Crystal record: HfWO4 (P4/mmm)

HfWO4 was modelled from HfTiO4 (P-4m2; itself made from HfO2 by substitution) by replacing Ti by Zr, then replacing Zr by W.

The geometry is from PBE (VASP, 520 eV cutoff) under symmetry constraints. Values from the machine-learned potential PET-MAD-S 1.6, LAK (VASP) and AM05 (Quantum ESPRESSO) follow a separate relaxation.

Computing times, on virtual CPUs of a shared server
Method | k-points | One run
PBE (VASP) | 11×11×8 | not given
AM05 (Quantum ESPRESSO) | 11×11×8 | 96 s on 2 CPUs
LAK (VASP) | 11×11×8 | not given
PET-MAD-S 1.6 | n/a | under 1 s on 1 CPU
One run is the wall time to compute the 6-atom cell from scratch, at fixed geometry with those k-points, plus any analysis of its bands, orbitals and charges, which differs between methods.

The density of states is a broadened average over interpolated bands, and can be 20% or more from the value at the Fermi level itself.

Property | PBE | PET-MAD-S 1.6 | LAK | AM05
Formation energy (eV/atom) | −2.398 | n/a | −2.696 | −2.360
Volume per atom (Å³) | 10.48 | 10.30 | 10.46 | 10.21
Bulk modulus (GPa) | 274 | 274 | n/a | n/a
Density of states at E_F (states/eV per atom) | 0.78 | n/a | 0.75 | 0.70
Shear modulus (GPa) | 111 | 145 | n/a | n/a
Debye temperature from elasticity (K) | 478 | 543 | n/a | n/a
Highest phonon at Γ (cm⁻¹) | 631 | 680 | n/a | n/a

It has no band gap in PBE, and the states at the Fermi level are mainly W d.

At 0 K, PBE finds no imaginary vibration at the zone centre, though PET-MAD-S 1.6 finds it unstable, with imaginary vibration at the zone centre (down to 90i cm⁻¹).

The crystal is tetragonal (P4/mmm). Its primitive cell in POSCAR format:
HfWO4
1.0
-3.5738 0 0
0 -3.5738 0
0 0 4.923
O W Hf
4 1 1
Direct
0 0.5 0.7416
0.5 0 0.7416
0.5 0 0.2584
0 0.5 0.2584
0.5 0.5 0.5
0 0 0